Relaxed structures: Sc3InAl2N6

In Sc3InAl2N6, every Al atom was replaced by Ga or Y. Each began in the structure of Sc3InAl2N6, and the atoms and the lattice relaxed within its symmetry.

Sc3InAl2N6 (P3m1), relaxed in r2SCAN:
{"group": "P3m1", "cell": {"a": 3.101, "c": 15.21}, "sites": [["Al", "1a", 0, 0, 0.9952], ["Al", "1c", "2/3", "1/3", 0.8433], ["In", "1b", "1/3", "2/3", 0.6764], ["N", "1a", 0, 0, 0.2419], ["N", "1a", 0, 0, 0.7712], ["N", "1b", "1/3", "2/3", 0.4145], ["N", "1b", "1/3", "2/3", 0.9196], ["N", "1c", "2/3", "1/3", 0.0692], ["N", "1c", "2/3", "1/3", 0.585], ["Sc", "1a", 0, 0, 0.5008], ["Sc", "1b", "1/3", "2/3", 0.1552], ["Sc", "1c", "2/3", "1/3", 0.3279]]}

Sc3InAl2N6 (P3m1), relaxed in r2SCAN+SOC:
{"group": "P3m1", "cell": {"a": 3.101, "c": 15.209}, "sites": [["Al", "1a", 0, 0, 0.9952], ["Al", "1c", "2/3", "1/3", 0.8433], ["In", "1b", "1/3", "2/3", 0.6764], ["N", "1a", 0, 0, 0.2419], ["N", "1a", 0, 0, 0.7711], ["N", "1b", "1/3", "2/3", 0.4145], ["N", "1b", "1/3", "2/3", 0.9195], ["N", "1c", "2/3", "1/3", 0.0692], ["N", "1c", "2/3", "1/3", 0.585], ["Sc", "1a", 0, 0, 0.5008], ["Sc", "1b", "1/3", "2/3", 0.1552], ["Sc", "1c", "2/3", "1/3", 0.3279]]}

Sc3InGa2N6 (P3m1), unstable to distortion according to a learned potential, relaxed in r2SCAN:
{"group": "P3m1", "cell": {"a": 3.145, "c": 15.309}, "sites": [["Ga", "1a", 0, 0, 0.9981], ["Ga", "1c", "2/3", "1/3", 0.8411], ["In", "1b", "1/3", "2/3", 0.6729], ["N", "1a", 0, 0, 0.2439], ["N", "1a", 0, 0, 0.765], ["N", "1b", "1/3", "2/3", 0.4144], ["N", "1b", "1/3", "2/3", 0.9199], ["N", "1c", "2/3", "1/3", 0.075], ["N", "1c", "2/3", "1/3", 0.5826], ["Sc", "1a", 0, 0, 0.4997], ["Sc", "1b", "1/3", "2/3", 0.1582], ["Sc", "1c", "2/3", "1/3", 0.3289]]}

Sc3InGa2N6 (P3m1), unstable to distortion according to a learned potential, relaxed in PBEsol:
{"group": "P3m1", "cell": {"a": 3.134, "c": 15.245}, "sites": [["Ga", "1a", 0, 0, 0.999], ["Ga", "1c", "2/3", "1/3", 0.8411], ["In", "1b", "1/3", "2/3", 0.6721], ["N", "1a", 0, 0, 0.2442], ["N", "1a", 0, 0, 0.7649], ["N", "1b", "1/3", "2/3", 0.414], ["N", "1b", "1/3", "2/3", 0.9205], ["N", "1c", "2/3", "1/3", 0.0762], ["N", "1c", "2/3", "1/3", 0.5813], ["Sc", "1a", 0, 0, 0.499], ["Sc", "1b", "1/3", "2/3", 0.1588], ["Sc", "1c", "2/3", "1/3", 0.3289]]}

Sc3InGa2N6 (P3m1), unstable to distortion according to a learned potential, relaxed in r2SCAN+SOC:
{"group": "P3m1", "cell": {"a": 3.145, "c": 15.308}, "sites": [["Ga", "1a", 0, 0, 0.9981], ["Ga", "1c", "2/3", "1/3", 0.8411], ["In", "1b", "1/3", "2/3", 0.6729], ["N", "1a", 0, 0, 0.2439], ["N", "1a", 0, 0, 0.765], ["N", "1b", "1/3", "2/3", 0.4144], ["N", "1b", "1/3", "2/3", 0.9199], ["N", "1c", "2/3", "1/3", 0.075], ["N", "1c", "2/3", "1/3", 0.5827], ["Sc", "1a", 0, 0, 0.4997], ["Sc", "1b", "1/3", "2/3", 0.1582], ["Sc", "1c", "2/3", "1/3", 0.3289]]}

Sc3InY2N6 (P3m1), relaxed in r2SCAN:
{"group": "P3m1", "cell": {"a": 3.306, "c": 16.045}, "sites": [["In", "1b", "1/3", "2/3", 0.6572], ["N", "1a", 0, 0, 0.2561], ["N", "1a", 0, 0, 0.7402], ["N", "1b", "1/3", "2/3", 0.4154], ["N", "1b", "1/3", "2/3", 0.9169], ["N", "1c", "2/3", "1/3", 0.0966], ["N", "1c", "2/3", "1/3", 0.572], ["Sc", "1a", 0, 0, 0.4962], ["Sc", "1b", "1/3", "2/3", 0.1774], ["Sc", "1c", "2/3", "1/3", 0.3366], ["Y", "1a", 0, 0, 0.0078], ["Y", "1c", "2/3", "1/3", 0.8274]]}

Sc3InY2N6 (P3m1), relaxed in PBEsol:
{"group": "P3m1", "cell": {"a": 3.287, "c": 15.925}, "sites": [["In", "1b", "1/3", "2/3", 0.6573], ["N", "1a", 0, 0, 0.256], ["N", "1a", 0, 0, 0.7406], ["N", "1b", "1/3", "2/3", 0.4151], ["N", "1b", "1/3", "2/3", 0.917], ["N", "1c", "2/3", "1/3", 0.0968], ["N", "1c", "2/3", "1/3", 0.5711], ["Sc", "1a", 0, 0, 0.496], ["Sc", "1b", "1/3", "2/3", 0.1776], ["Sc", "1c", "2/3", "1/3", 0.3366], ["Y", "1a", 0, 0, 0.0081], ["Y", "1c", "2/3", "1/3", 0.8276]]}

Sc3InY2N6 (P3m1), relaxed in r2SCAN+SOC:
{"group": "P3m1", "cell": {"a": 3.306, "c": 16.044}, "sites": [["In", "1b", "1/3", "2/3", 0.6572], ["N", "1a", 0, 0, 0.2561], ["N", "1a", 0, 0, 0.7402], ["N", "1b", "1/3", "2/3", 0.4154], ["N", "1b", "1/3", "2/3", 0.9169], ["N", "1c", "2/3", "1/3", 0.0966], ["N", "1c", "2/3", "1/3", 0.572], ["Sc", "1a", 0, 0, 0.4963], ["Sc", "1b", "1/3", "2/3", 0.1774], ["Sc", "1c", "2/3", "1/3", 0.3366], ["Y", "1a", 0, 0, 0.0078], ["Y", "1c", "2/3", "1/3", 0.8274]]}

Sc3InGa2N6 (P3m1), held on the lattice of Sc3InAl2N6, relaxed in r2SCAN:
{"group": "P3m1", "cell": {"a": 3.101, "c": 15.21}, "sites": [["Ga", "1a", 0, 0, 0.998], ["Ga", "1c", "2/3", "1/3", 0.8414], ["In", "1b", "1/3", "2/3", 0.6732], ["N", "1a", 0, 0, 0.2437], ["N", "1a", 0, 0, 0.7654], ["N", "1b", "1/3", "2/3", 0.4143], ["N", "1b", "1/3", "2/3", 0.9199], ["N", "1c", "2/3", "1/3", 0.0746], ["N", "1c", "2/3", "1/3", 0.5827], ["Sc", "1a", 0, 0, 0.4997], ["Sc", "1b", "1/3", "2/3", 0.1581], ["Sc", "1c", "2/3", "1/3", 0.3289]]}

Sc3InGa2N6 (P3m1), held on the lattice of Sc3InAl2N6, relaxed in PBEsol:
{"group": "P3m1", "cell": {"a": 3.092, "c": 15.147}, "sites": [["Ga", "1a", 0, 0, 0.9989], ["Ga", "1c", "2/3", "1/3", 0.8414], ["In", "1b", "1/3", "2/3", 0.6724], ["N", "1a", 0, 0, 0.244], ["N", "1a", 0, 0, 0.7653], ["N", "1b", "1/3", "2/3", 0.414], ["N", "1b", "1/3", "2/3", 0.9203], ["N", "1c", "2/3", "1/3", 0.0757], ["N", "1c", "2/3", "1/3", 0.5815], ["Sc", "1a", 0, 0, 0.4991], ["Sc", "1b", "1/3", "2/3", 0.1586], ["Sc", "1c", "2/3", "1/3", 0.3288]]}

Sc3InGa2N6 (P3m1), held on the lattice of Sc3InAl2N6, relaxed in r2SCAN+SOC:
{"group": "P3m1", "cell": {"a": 3.101, "c": 15.209}, "sites": [["Ga", "1a", 0, 0, 0.998], ["Ga", "1c", "2/3", "1/3", 0.8414], ["In", "1b", "1/3", "2/3", 0.6732], ["N", "1a", 0, 0, 0.2437], ["N", "1a", 0, 0, 0.7654], ["N", "1b", "1/3", "2/3", 0.4143], ["N", "1b", "1/3", "2/3", 0.9199], ["N", "1c", "2/3", "1/3", 0.0746], ["N", "1c", "2/3", "1/3", 0.5828], ["Sc", "1a", 0, 0, 0.4997], ["Sc", "1b", "1/3", "2/3", 0.1581], ["Sc", "1c", "2/3", "1/3", 0.3289]]}
